Relaxed structures: Co4GeSi3

A uniaxial stress strained Co4GeSi3 along [11-20]. Positive strain is tensile. Indices refer to the conventional cell of the ordered crystal (R3). On the cubic axes of the simpler crystal in which Si and Ge aren't told apart, [11-20] is of the type <110>. The atoms and the rest of the lattice relaxed, so that the only stress is the imposed one.

Co4GeSi3 (R3), -1% uniaxial strain along [11-20], relaxed in r2SCAN (VASP):
8
Lattice="-3.0955 2.5774 1.8096 3.0961 2.578 1.8097 0.0001 2.5794 -3.6217" pbc="T T T"
Co -0.67 3.479 -2.205
Si 1.57 4.275 -1.577
Si -2.132 4.275 -0.594
Ge -0.001 2.662 -0.002
Co 0.002 5.011 0.001
Co 2.22 3.483 0.513
Co -1.549 3.478 1.692
Si 0.562 4.276 2.163

Co4GeSi3 (R3), -1% uniaxial strain along [11-20], relaxed in PBEsol (GPAW):
8
Lattice="-3.1038 2.5837 1.8145 3.1046 2.5845 1.8147 0.0002 2.586 -3.6319" pbc="T T T"
Co -0.67 3.487 -2.21
Si 1.571 4.286 -1.58
Si -2.134 4.287 -0.593
Ge -0.001 2.666 -0.002
Co 0.002 5.025 0.001
Co 2.224 3.492 0.516
Co -1.552 3.486 1.694
Si 0.564 4.287 2.165

Co4GeSi3 (R3), -1% uniaxial strain along [11-20], relaxed in LDA (CP2K):
8
Lattice="-3.0706 2.5528 1.795 3.0712 2.5534 1.7952 0.0001 2.5553 -3.5934" pbc="T T T"
Co -0.665 3.449 -2.188
Si 1.554 4.236 -1.559
Si -2.108 4.237 -0.59
Ge -0.001 2.629 -0.001
Co 0.002 4.959 0
Co 2.202 3.453 0.509
Co -1.536 3.447 1.678
Si 0.554 4.237 2.139

Co4GeSi3 (R3), +1% uniaxial strain along [11-20], relaxed in r2SCAN (VASP):
8
Lattice="-3.1584 2.5648 1.8013 3.1583 2.5646 1.8014 -0.0002 2.5628 -3.6" pbc="T T T"
Co -0.691 3.464 -2.189
Si 1.602 4.252 -1.563
Si -2.174 4.251 -0.583
Ge 0.001 2.644 0.002
Co -0.002 4.983 -0.001
Co 2.266 3.46 0.506
Co -1.576 3.465 1.684
Si 0.572 4.251 2.155

Co4GeSi3 (R3), +1% uniaxial strain along [11-20], relaxed in PBEsol (GPAW):
8
Lattice="-3.1669 2.571 1.8062 3.1668 2.5707 1.8063 -0.0002 2.5688 -3.6096" pbc="T T T"
Co -0.69 3.472 -2.193
Si 1.602 4.263 -1.566
Si -2.177 4.261 -0.581
Ge 0.001 2.648 0.001
Co -0.002 4.996 -0.001
Co 2.269 3.468 0.508
Co -1.58 3.473 1.686
Si 0.575 4.262 2.157

Co4GeSi3 (R3), +1% uniaxial strain along [11-20], relaxed in LDA (CP2K):
8
Lattice="-3.133 2.5408 1.7869 3.1329 2.5407 1.7871 -0.0001 2.5385 -3.5708" pbc="T T T"
Co -0.686 3.434 -2.171
Si 1.586 4.214 -1.545
Si -2.149 4.212 -0.577
Ge 0.001 2.611 0.001
Co -0.002 4.931 0
Co 2.248 3.43 0.502
Co -1.563 3.435 1.671
Si 0.564 4.213 2.132

Co4GeSi3 (R3), +2% uniaxial strain along [11-20], relaxed in r2SCAN (VASP):
8
Lattice="-3.1895 2.5589 1.7974 3.1898 2.5589 1.7979 -0.0003 2.5548 -3.5896" pbc="T T T"
Co -0.702 3.457 -2.181
Si 1.618 4.242 -1.556
Si -2.195 4.239 -0.577
Ge 0.003 2.635 0.003
Co -0.003 4.969 -0.001
Co 2.29 3.449 0.503
Co -1.589 3.459 1.681
Si 0.578 4.24 2.152

Co4GeSi3 (R3), +2% uniaxial strain along [11-20], relaxed in PBEsol (GPAW):
8
Lattice="-3.1981 2.5648 1.8021 3.1984 2.5647 1.8028 -0.0004 2.5606 -3.5989" pbc="T T T"
Co -0.701 3.464 -2.185
Si 1.619 4.253 -1.559
Si -2.198 4.249 -0.576
Ge 0.002 2.638 0.002
Co -0.003 4.982 -0.001
Co 2.293 3.457 0.505
Co -1.593 3.466 1.683
Si 0.581 4.251 2.154

Co4GeSi3 (R3), +2% uniaxial strain along [11-20], relaxed in LDA (CP2K):
8
Lattice="-3.1637 2.5349 1.783 3.1642 2.5351 1.7836 -0.0003 2.5305 -3.5602" pbc="T T T"
Co -0.696 3.427 -2.163
Si 1.602 4.204 -1.538
Si -2.17 4.2 -0.571
Ge 0.002 2.602 0.002
Co -0.003 4.918 0
Co 2.272 3.42 0.498
Co -1.576 3.429 1.669
Si 0.569 4.202 2.129

Co4GeSi3 (R3), +2% uniaxial strain along [11-20], other dimensions held, relaxed in r2SCAN (VASP):
8
Lattice="-3.1896 2.571 1.8054 3.1896 2.571 1.8054 0 2.571 -3.6108" pbc="T T T"
Co -0.705 3.477 -2.198
Si 1.62 4.265 -1.567
Si -2.194 4.262 -0.585
Ge 0.002 2.648 0.001
Co -0.002 4.992 -0.004
Co 2.294 3.469 0.501
Co -1.59 3.476 1.693
Si 0.575 4.262 2.16

Co4GeSi3 (R3), +2% uniaxial strain along [11-20], other dimensions held, relaxed in PBEsol (GPAW):
8
Lattice="-3.1982 2.5773 1.8103 3.1982 2.5773 1.8103 0 2.5773 -3.6206" pbc="T T T"
Co -0.704 3.486 -2.202
Si 1.62 4.277 -1.57
Si -2.197 4.273 -0.584
Ge 0.002 2.652 0
Co -0.003 5.005 -0.004
Co 2.297 3.477 0.503
Co -1.594 3.484 1.695
Si 0.578 4.273 2.162

Co4GeSi3 (R3), +2% uniaxial strain along [11-20], other dimensions held, relaxed in LDA (CP2K):
8
Lattice="-3.164 2.5468 1.7909 3.164 2.5468 1.7909 0 2.5468 -3.5818" pbc="T T T"
Co -0.699 3.448 -2.181
Si 1.603 4.227 -1.548
Si -2.169 4.223 -0.58
Ge 0.001 2.615 0
Co -0.002 4.939 -0.004
Co 2.276 3.439 0.496
Co -1.577 3.446 1.68
Si 0.567 4.223 2.137
